Computed properties of HfCuAl (F-43m)

This crystal was built from HfAuAl (I-4m2; itself made from Al2Cu by substitution) by replacing Au by Cu.

Quantum ESPRESSO relaxed the cell in PBEsol, with GBRV 1.5 ultrasoft PBEsol pseudopotentials, cutoffs of 45 Ry for the orbitals and 360 Ry for the density, and Gaussian smearing of 0.1 eV. A copy was also relaxed with the machine-learned potential PET-OMat-S and optB88-vdW (VASP).

Computing times, on virtual CPUs of a shared server
Method | k-points | One run
PBEsol (Quantum ESPRESSO) | 12×12×12 | 1.9 min on 1 CPU
optB88-vdW (VASP) | 12×12×12 | not given
HSE06 (VASP) | 7×7×7 | not given
PET-OMat-S | n/a | under 1 s on 1 CPU
One run is the wall time to compute the 3-atom cell from scratch, at fixed geometry with those k-points, plus any analysis of its bands, orbitals and charges, which differs between methods.

data_HfCuAl
_symmetry_space_group_name_H-M 'F-43m'
_symmetry_Int_Tables_number 216
_cell_length_a 5.926
_cell_length_b 5.926
_cell_length_c 5.926
_cell_angle_alpha 90
_cell_angle_beta 90
_cell_angle_gamma 90
loop_
_atom_site_label
_atom_site_fract_x
_atom_site_fract_y
_atom_site_fract_z
Al1 0.25 0.25 0.75
Hf1 0.25 0.25 0.25
Cu1 0 0 0.5

Property | PBEsol | PET-OMat-S | optB88-vdW
Formation energy (eV/atom) | −0.277 | −0.258 | −0.291
Volume per atom (Å³) | 17.34 | 17.88 | 17.87
Bulk modulus (GPa) | n/a | 112 | n/a
Shear modulus (GPa) | n/a | 59 | n/a
Debye temperature from elasticity (K) | n/a | 339 | n/a
Highest TO phonon at Γ (cm⁻¹) | 297 | 282 | 283

It has no band gap in PBEsol.

At 0 K, PBEsol finds no imaginary vibration at the zone centre.